Relaxed structures: Ga3Al4As7

One point defect at a time was put into Ga3Al4As7: Al-on-Ga antisite (site 1 of 3); As vacancy (site 1 of 7); As vacancy (site 7 of 7). The perfect cell has 42 atoms. Its lattice was held, and the atoms relaxed.

Ga3Al4As7 (Cm), relaxed in PBE (VASP):
{"group": "Cm", "cell": {"a": 7.031, "b": 4.059, "c": 23.3, "beta": 95.77}, "sites": [["Al", "2a", 0.0715, 0.5, 0.7146], ["Al", "2a", 0.143, 0, 0.4289], ["Al", "2a", 0.2856, 0, 0.8571], ["Al", "2a", 0.4998, 0.5, 0.9998], ["As", "2a", 0.0362, 0.5, 0.6076], ["As", "2a", 0.1075, 0, 0.3219], ["As", "2a", 0.1783, 0.5, 0.0351], ["As", "2a", 0.25, 0, 0.75], ["As", "2a", 0.3214, 0.5, 0.464], ["As", "2a", 0.3926, 0, 0.1785], ["As", "2a", 0.4641, 0.5, 0.8927], ["Ga", "2a", 0.2139, 0.5, 0.1426], ["Ga", "2a", 0.3575, 0.5, 0.5715], ["Ga", "2a", 0.4288, 0, 0.2857]]}

A neutral Al-on-Ga antisite (site 1 of 3) in Ga3Al4As7 (Cm), 42-atom cell, relaxed in PBE (VASP):
42
Lattice="0 7.0311 0 6.0891 3.5155 0 -2.0297 -1.1718 -23.1814" pbc="T T T"
Al 0 2.343 -23.178
Al 4.058 2.343 -23.178
Al 2.029 5.86 -23.178
As -0.001 2.343 -20.694
As 4.059 2.343 -20.694
As 2.029 5.859 -20.694
Al -0.001 0 -19.87
Al 2.029 3.515 -19.87
Al 4.059 7.031 -19.87
As 0 0 -17.387
As 2.03 3.516 -17.387
As 4.059 7.031 -17.387
Al 2.03 1.172 -16.566
Al 0 4.687 -16.566
Al 4.059 4.687 -16.566
As 2.031 1.173 -14.086
As 0.001 4.688 -14.086
As 4.061 4.688 -14.086
Ga 0.002 2.345 -13.247
Ga 4.061 2.345 -13.247
Ga 2.031 5.86 -13.247
As 0 2.344 -10.757
As 4.06 2.344 -10.756
As 2.03 5.859 -10.757
Al 0 0 -9.942
Al 2.03 3.516 -9.942
Al 4.06 7.031 -9.942
As 0.001 0 -7.46
As 2.03 3.516 -7.46
As 4.06 7.031 -7.46
Ga 2.029 1.172 -6.621
Ga 0.001 4.687 -6.621
Ga 4.06 4.689 -6.621
As 2.035 1.175 -4.135
As -0.006 4.69 -4.135
As 4.059 4.681 -4.135
Ga -0.001 2.343 -3.308
Al 4.059 2.343 -3.303
Ga 2.029 5.859 -3.308
As 0 2.343 -0.814
As 4.059 2.343 -0.821
As 2.029 5.859 -0.814

A neutral As vacancy (site 1 of 7) in Ga3Al4As7 (Cm), 42-atom cell, spin-polarized, relaxed in PBE (VASP):
41
Lattice="0 7.0311 0 6.0891 3.5155 0 -2.0297 -1.1718 -23.1814" pbc="T T T"
As 0.031 2.329 -20.801
As 4.037 2.331 -20.794
As 2.033 5.893 -20.801
Al 2.032 3.524 -19.952
Al 4.068 7.029 -19.952
Al 0 0 -19.949
As -0.005 -0.003 -17.446
As 2.032 3.527 -17.447
As 4.071 7.027 -17.447
Al 2.033 1.174 -16.62
Al 0.002 4.689 -16.598
Al 4.062 4.688 -16.598
As 2.034 1.174 -14.116
As 0.002 4.69 -14.101
As 4.063 4.688 -14.101
Ga 0.005 2.345 -13.251
Ga 2.033 5.863 -13.251
Ga 4.06 2.344 -13.242
As 0.001 2.343 -10.742
As 4.058 2.343 -10.729
As 2.029 5.86 -10.742
Al 0.003 0.002 -9.903
Al 2.025 3.518 -9.903
Al 4.059 7.025 -9.903
As 0.01 0.006 -7.401
As 2.013 3.522 -7.4
As 4.056 7.013 -7.4
Ga 2.054 1.186 -6.545
Ga -0.033 4.702 -6.542
Ga 4.056 4.651 -6.542
As 2.062 1.191 -4.038
As 4.053 4.638 -4.034
As -0.046 4.707 -4.034
Ga -0.006 2.34 -3.283
Ga 2.023 5.856 -3.283
Ga 4.05 2.339 -2.938
As 0 2.346 -0.81
As 2.031 5.858 -0.81
Al 2.201 3.415 -0.132
Al 5.926 3.422 -0.123
Al 4.058 7.229 -0.132

A neutral As vacancy (site 7 of 7) in Ga3Al4As7 (Cm), 42-atom cell, spin-polarized, relaxed in PBE (VASP):
41
Lattice="0 7.0311 0 6.0891 3.5155 0 -2.0297 -1.1718 -23.1814" pbc="T T T"
Al 0.004 2.348 -23.142
Al 2.035 5.86 -23.142
Al 4.072 2.351 -22.774
As -0.023 2.351 -20.685
As 2.025 5.836 -20.685
Al -0.174 -0.101 -20.048
Al 2.182 3.387 -20.026
Al 4.024 7.228 -20.026
As -0.031 -0.018 -17.524
As 2.062 3.493 -17.51
As 4.057 7.07 -17.51
Al 2.018 1.165 -16.659
Al 0.009 4.686 -16.668
Al 4.062 4.696 -16.668
As 2.022 1.167 -14.155
As 0.015 4.682 -14.16
As 4.062 4.703 -14.16
Ga 0.003 2.345 -13.286
Ga 4.064 2.347 -13.318
Ga 2.032 5.861 -13.286
As 0.001 2.343 -10.774
As 4.063 2.346 -10.794
As 2.03 5.861 -10.774
Al -0.001 -0.001 -9.935
Al 2.034 3.515 -9.946
Al 4.061 7.035 -9.946
As 0.003 0.002 -7.423
As 2.033 3.516 -7.441
As 4.062 7.034 -7.441
Ga 2.038 1.177 -6.572
Ga 0.003 4.682 -6.574
Ga 4.056 4.692 -6.574
As 2.05 1.184 -4.063
As 0 4.664 -4.064
As 4.039 4.699 -4.064
Ga 0 2.302 -3.209
Ga 4.096 2.365 -3.204
Ga 1.994 5.88 -3.209
As 0.005 2.287 -0.691
As 4.119 2.378 -0.683
As 1.983 5.892 -0.691
